Computed properties of CsKZnS2O6 (R3m)

This crystal was modelled from Cs2CdSe2O6 (R-3m) by replacing Se by S, then replacing Cd by Zn, then replacing 50% of the Cs by K in an ordered pattern.

Method
The geometry is from PBEsol (Quantum ESPRESSO, 45 Ry cutoff) under symmetry constraints. Single-point runs followed with the hybrid HSE06@PBE (GPAW).

Computing times, on virtual CPUs of a shared server
Method | k-points | One run
PBEsol (Quantum ESPRESSO) | 5×5×5 | 4.4 min on 2 CPUs
mBJ (VASP) | 5×5×5 | not given
HSE06@PBE (GPAW) | 3×3×3 | not given
One run is the wall time to compute the 11-atom cell from scratch, at fixed geometry with those k-points, plus any analysis of its bands, orbitals and charges, which differs between methods.

The formation energy's elemental references include the S8 molecule.

Structure
The crystal is trigonal (R3m). Its primitive cell in JSON:
{"lattice_angstrom": [[-5.3581, 0.0, 0.0], [-2.679, 4.6402, 0.0], [2.679, -1.5467, -6.7453]], "species": ["O", "O", "O", "O", "O", "O", "S", "S", "Zn", "K", "Cs"], "fractional": [[0.245, 0.245, 0.193], [0.245, 0.703, 0.193], [0.703, 0.245, 0.193], [0.751, 0.751, 0.7954], [0.2933, 0.751, 0.7954], [0.751, 0.2933, 0.7954], [0.3668, 0.3668, 0.1003], [0.63, 0.63, 0.89], [0.9993, 0.9993, 0.9978], [0.2163, 0.2163, 0.6488], [0.7993, 0.7993, 0.3979]]}

Properties
Property | Method and value
Band gap (eV) | PBEsol gives 3.97, HSE06@PBE gives 5.61
Formation energy (eV/atom) | PBEsol gives −1.620
Volume per atom (Å³) | PBEsol gives 15.25

In PBEsol the gap is indirect; the valence edge is mainly O p; the conduction edge is mainly Zn s and O s. Local-orbital PBE in the program CP2K disagrees on the volume per atom, giving 16.73 Å³. PW91 in the program VASP disagrees on the volume per atom, giving 16.36 Å³.

Stability
At 0 K, the machine-learned potential SevenNet-0 finds no imaginary vibration in a supercell of 44 atoms. Its PBEsol energy of mixing from Cs2ZnS2O6 and K2ZnS2O6 in the R-3m structure is +8 meV/atom.